Tetragonal Rh6Mg4InGa from first principles

This crystal was modelled from Rh3Zn2In (P4/mmm) by replacing Zn by Mg, then replacing 50% of the In by Ga in an ordered pattern.

r2SCAN: meta-GGA DFT (our DFT code), gave the structure
HSE06: hybrid DFT (our DFT code), relaxed for itself
PBEsol: plane-wave DFT (our DFT code), relaxed for itself
PET-MAD-S 1.6: machine-learned potential, relaxed for itself

Computing times, on virtual CPUs of a shared Intel Xeon server
Method | k-points | One run
r2SCAN (our DFT code) | 7×7×7 | 6.6 min on 2 CPUs
r2SCAN (VASP) | 7×7×7 | not given
PBEsol (our DFT code) | 7×7×7 | 2.7 min on 1 CPU
MS1 (VASP) | 7×7×7 | not given
r2SCAN+SOC (our DFT code) | 7×7×7 | 5.7 min on 2 CPUs
HSE06 (our DFT code) | 7×7×7 | 2.1 min on 12 CPUs
HSEsol (our DFT code) | 7×7×7 | 2.7 min on 12 CPUs
PET-MAD-S 1.6 | n/a | under 1 s on 1 CPU
One run is the wall time to compute the 12-atom cell from scratch, at fixed geometry with those k-points, plus any analysis of its bands, orbitals and charges, which differs between methods.

HSE06 tends to make a metal's bands too wide and its moments too large, so a GGA is often nearer to measurement. The density of states is a broadened average over interpolated bands, and can be 20% or more from the value at the Fermi level itself.

{"space_group": "I4/mmm (No. 139)", "abc_angstrom": [4.38, 4.38, 18.545], "angles": [90, 90, 90], "sites": [["Mg", "4e", 0, 0, 0.3331], ["Mg", "4e", 0, 0, 0.168], ["Rh", "4d", 0, 0.5, 0.25], ["Rh", "8g", 0, 0.5, 0.0816], ["Ga", "2b", 0, 0, 0.5], ["In", "2a", 0, 0, 0]]}

Property | r2SCAN | HSE06 | PBEsol | PET-MAD-S 1.6
Formation energy (eV/atom) | −0.560 | −0.715 | −0.486 | −0.565
Volume per atom (Å³) | 14.83 | 14.75 | 14.70 | 14.79
Bulk modulus (GPa) | n/a | n/a | 145 | 130
Density of states within 0.4 eV of E_F (states/eV per atom) | 0.41 | 0.30 | 0.48 | n/a
Shear modulus (GPa) | n/a | n/a | 74 | 77
Debye temperature from elasticity (K) | n/a | n/a | 400 | 407

It has no band gap in r2SCAN, and the states at the Fermi level are mainly Rh d. It has none in HSE06 or HSEsol either.

At 0 K, PBEsol finds no imaginary vibration at the zone centre. Its r2SCAN energy of mixing from Rh3Mg2In and Rh3Mg2Ga in the P4/mmm structure is +18 meV/atom.